Relaxed structures: PtAl

The outermost plane of Al on both faces of a (110) film of PtAl was replaced by Mn, Ga or Ge. The film has 12 atoms in its cell. They relaxed, at the in-plane lattice that an earlier step gave it.

A (110) film of PtAl, about 13 Å thick, relaxed in PBEsol (GPAW):
12
Lattice="3.0575 0 0 0 4.3239 0 0 0 23.8352" pbc="T T F"
Al 1.529 0 6.438
Pt 0 2.162 6.608
Al 1.529 2.162 8.623
Pt 0 0 8.719
Pt 0 2.162 10.783
Al 1.529 0 10.864
Al 1.529 2.162 12.971
Pt 0 0 13.052
Pt 0 2.162 15.116
Al 1.529 0 15.212
Pt 0 0 17.227
Al 1.529 2.162 17.397

A (110) film of PtAl, about 13 Å thick, with Mn for the outermost Al, spin-polarized, relaxed in PBEsol (GPAW):
12
Lattice="3.0575 0 0 0 4.3239 0 0 0 23.9188" pbc="T T F"
Mn 1.529 0 6.416
Pt 0 2.162 6.712
Al 1.529 2.162 8.676
Pt 0 0 8.774
Al 1.529 0 10.884
Pt 0 2.162 10.851
Al 1.529 2.162 13.035
Pt 0 0 13.068
Pt 0 2.162 15.145
Al 1.529 0 15.243
Pt 0 0 17.207
Mn 1.529 2.162 17.503

A (110) film of PtAl, about 13 Å thick, with Ga for the outermost Al, relaxed in PBEsol (GPAW):
12
Lattice="3.0575 0 0 0 4.3239 0 0 0 23.9188" pbc="T T F"
Ga 1.529 0 6.381
Pt 0 2.162 6.648
Al 1.529 2.162 8.661
Pt 0 0 8.793
Al 1.529 0 10.89
Pt 0 2.162 10.859
Al 1.529 2.162 13.028
Pt 0 0 13.059
Pt 0 2.162 15.126
Al 1.529 0 15.258
Pt 0 0 17.271
Ga 1.529 2.162 17.538

A (110) film of PtAl, about 13 Å thick, with Ge for the outermost Al, relaxed in PBEsol (GPAW):
12
Lattice="3.0575 0 0 0 4.3239 0 0 0 23.9188" pbc="T T F"
Ge 1.529 0 6.291
Pt 0 2.162 6.713
Pt 0 0 8.715
Al 1.529 2.162 8.721
Al 1.529 0 10.838
Pt 0 2.162 10.913
Pt 0 0 13.006
Al 1.529 2.162 13.081
Al 1.529 0 15.198
Pt 0 2.162 15.204
Pt 0 0 17.206
Ge 1.529 2.162 17.628
